Computed properties of SrYPt2 (Amm2)

SrYPt2 was derived from CaYPt2 (Amm2) by replacing Ca by Sr.

How was it computed?
We optimised the atoms and lattice with plane-wave r2SCAN in our DFT code, keeping the symmetry. For comparison we relaxed it with PBEsol (our DFT code).

Computing times, on virtual CPUs of a shared AMD EPYC server
Method | k-points | One run
r2SCAN (our DFT code) | 9×11×11 | 1.8 min on 1 CPU
PBEsol (our DFT code) | 9×11×11 | 74 s on 1 CPU
SCAN+rVV10 (VASP) | 9×11×11 | not given
r2SCAN+rVV10 (VASP) | 9×11×11 | not given
HSE06 (our DFT code) | 7×9×9 | 71 s on 6 CPUs
One run is the wall time to compute the 4-atom cell from scratch, at fixed geometry with those k-points, plus any analysis of its bands, orbitals and charges, which differs between methods.

The plasma energy is the unscreened one, from the bands' slopes on the Fermi surface, which was sampled on a fine grid of its own, and not on the k-mesh. It is not the plasmon's energy, which is shifted by transitions between bands. Among metals that have been measured, Drude fits to optical data mostly come within 10% of such values for simple and noble metals. They are up to about 40% lower for transition metals and their compounds, and lower still for strongly correlated ones. The mean over directions is a root mean square. Spin-orbit coupling can matter with Pt: in tests on metals with 5d elements, it lowered the plasma energy by 5% typically and 17% at most. The resistivity is only the part that phonons cause in a perfect, ordered crystal, by the Boltzmann equation with harmonic phonons and no thermal expansion. In tests, half of 74 compounds measured 1.1 to 2 times r2SCAN's value, or 1.2 to 2.1 times PBEsol's, in part from their defects. A quarter measured more, carbides often several times as much, and a few about a third less than was computed. Spin-orbit coupling is left out, and can matter with Pt: in tests with Ta, W, Re, Ir and Pt, leaving it out put the resistivity 4 to 36% low. The mean over directions is the inverse of the mean conductivity, and is near a polycrystal's value.

Where are the atoms?
{"space_group": "Amm2 (No. 38)", "abc_angstrom": [4.397, 3.96, 11.057], "angles": [90, 90, 90], "sites": [["Sr", "2a", 0, 0, 0.9981], ["Y", "2b", 0.5, 0, 0.2761], ["Pt", "2a", 0, 0, 0.7259], ["Pt", "2b", 0.5, 0, 0.5666]]}

What does the calculation predict?
Property | Method and value
Formation energy (eV/atom) | r2SCAN gives −1.058, PBEsol gives −0.906
Volume per atom (Å³) | r2SCAN gives 24.07, PBEsol gives 23.33
Resistivity from phonons at 300 K (mean over directions), in μΩ cm | r2SCAN gives 16.6, PBEsol gives 15.9
Drude plasma energy (mean over directions), in eV | r2SCAN gives 3.97, PBEsol gives 4.00

It has no band gap in r2SCAN. It has none in HSE06 either. BLYP in the program VASP disagrees on the volume per atom, giving 25.77 Å³.

What is known of its stability?
At 0 K, r2SCAN finds no imaginary vibration in a supercell of 192 atoms.